Crystal record: W2NbMo5 (C2/m)

W2NbMo5 was modelled from Ti2NbMo5 (C2/m; itself made from Mo by substitution) by replacing Ti by W.

Structure relaxed by r2SCAN in our DFT code. Relaxed separately: the hybrid HSE06 (our DFT code) and PBEsol (our DFT code).

Computing times, on virtual CPUs of a shared AMD EPYC server
Method | k-points | One run
r2SCAN (our DFT code) | 8×8×8 | 1.8 min on 1 CPU
PBEsol (our DFT code) | 8×8×8 | 60 s on 1 CPU
OFR2 (VASP) | 8×8×8 | not given
r2SCAN+SOC (our DFT code) | 8×8×8 | 1.7 min on 12 CPUs
HSE06 (our DFT code) | 7×7×7 | 49 s on 8 CPUs
One run is the wall time to compute the 8-atom cell from scratch, at fixed geometry with those k-points, plus any analysis of its bands, orbitals and charges, which differs between methods.

The resistivity is only the part that phonons cause in a perfect, ordered crystal, by the Boltzmann equation with harmonic phonons and no thermal expansion. In tests, half of 74 compounds measured 1.1 to 2 times r2SCAN's value, or 1.2 to 2.1 times PBEsol's, in part from their defects. A quarter measured more, carbides often several times as much, and a few about a third less than was computed. Spin-orbit coupling is left out, and can matter with W: in tests with Ta, W, Re, Ir and Pt, leaving it out put the resistivity 4 to 36% low. The mean over directions is the inverse of the mean conductivity, and is near a polycrystal's value. HSE06 tends to make a metal's bands too wide and its moments too large, so a GGA is often nearer to measurement.

{"space_group": "C2/m (No. 12)", "abc_angstrom": [6.344, 8.961, 5.492], "angles": [90, 125.15, 90], "sites": [["W", "2b", 0, 0.5, 0], ["W", "2d", 0, 0.5, 0.5], ["Nb", "2c", 0, 0, 0.5], ["Mo", "2a", 0, 0, 0], ["Mo", "4e", 0.25, 0.25, 0], ["Mo", "4f", 0.25, 0.25, 0.5]]}

At 0 K, r2SCAN finds no imaginary vibration in a supercell of 64 atoms.

Method | Formation energy (eV/atom) | Volume per atom (Å³) | Resistivity from phonons at 300 K (mean over directions), in μΩ cm | Bulk modulus (GPa)
r2SCAN | −0.048 | 15.95 | 4.76 | n/a
HSE06 | −0.058 | 15.76 | n/a | 286
PBEsol | −0.049 | 15.64 | 4.61 | 280

It has no band gap in r2SCAN. It has none in HSE06 either.